Relaxed structures: Ba2TiSnO6

Hydrostatic pressure was applied to Ba2TiSnO6. The atoms and the lattice relaxed at each pressure.

Ba2TiSnO6 (Pmm2), at 3 GPa, relaxed in PBE (VASP):
{"group": "Pmm2", "cell": {"a": 4.085, "b": 8.121, "c": 4.148}, "sites": [["Ba", "2h", 0.5, 0.2438, 0.4206], ["O", "1a", 0, 0, 0.4537], ["O", "1b", 0, 0.5, 0.4286], ["O", "1c", 0.5, 0, 0.9342], ["O", "1d", 0.5, 0.5, 0.9275], ["O", "2g", 0, 0.2409, 0.936], ["Sn", "1b", 0, 0.5, 0.9275], ["Ti", "1a", 0, 0, 0.8954]]}

Ba2TiSnO6 (Pmm2), at 6 GPa, relaxed in PBE (VASP):
{"group": "Pmm2", "cell": {"a": 4.062, "b": 8.079, "c": 4.109}, "sites": [["Ba", "2h", 0.5, 0.2437, 0.422], ["O", "1a", 0, 0, 0.4495], ["O", "1b", 0, 0.5, 0.4287], ["O", "1c", 0.5, 0, 0.9337], ["O", "1d", 0.5, 0.5, 0.9275], ["O", "2g", 0, 0.241, 0.9352], ["Sn", "1b", 0, 0.5, 0.9278], ["Ti", "1a", 0, 0, 0.8985]]}

Ba2TiSnO6 (Pmm2), at 9 GPa, relaxed in PBE (VASP):
{"group": "Pmm2", "cell": {"a": 4.041, "b": 8.04, "c": 4.075}, "sites": [["Ba", "2h", 0.5, 0.2436, 0.423], ["O", "1a", 0, 0, 0.4458], ["O", "1b", 0, 0.5, 0.4287], ["O", "1c", 0.5, 0, 0.9333], ["O", "1d", 0.5, 0.5, 0.9276], ["O", "2g", 0, 0.241, 0.9344], ["Sn", "1b", 0, 0.5, 0.9281], ["Ti", "1a", 0, 0, 0.9016]]}

Ba2TiSnO6 (Pmm2), at 12 GPa, relaxed in PBE (VASP):
{"group": "Pmm2", "cell": {"a": 4.021, "b": 8.004, "c": 4.045}, "sites": [["Ba", "2h", 0.5, 0.2436, 0.424], ["O", "1a", 0, 0, 0.4424], ["O", "1b", 0, 0.5, 0.4288], ["O", "1c", 0.5, 0, 0.9328], ["O", "1d", 0.5, 0.5, 0.9276], ["O", "2g", 0, 0.2411, 0.9336], ["Sn", "1b", 0, 0.5, 0.9282], ["Ti", "1a", 0, 0, 0.9049]]}
